Relaxed structures: Ta2WC3

In Ta2WC3, every Ta atom was replaced by Ti, V, Zr or Hf. Each began in the structure of Ta2WC3, and the atoms and the lattice relaxed within its symmetry.

Ti2WC3 (I4/mmm), relaxed in PBE (GPAW):
{"group": "I4/mmm", "cell": {"a": 3.075, "c": 12.975}, "sites": [["C", "2a", 0, 0, 0], ["C", "4e", 0, 0, 0.3339], ["Ti", "4e", 0, 0, 0.1686], ["W", "2b", 0, 0, 0.5]]}

V2WC3 (I4/mmm), held on the lattice of Ta2WC3, relaxed in PBE (GPAW):
{"group": "I4/mmm", "cell": {"a": 3.142, "c": 13.347}, "sites": [["C", "2a", 0, 0, 0], ["C", "4e", 0, 0, 0.3325], ["V", "4e", 0, 0, 0.1747], ["W", "2b", 0, 0, 0.5]]}
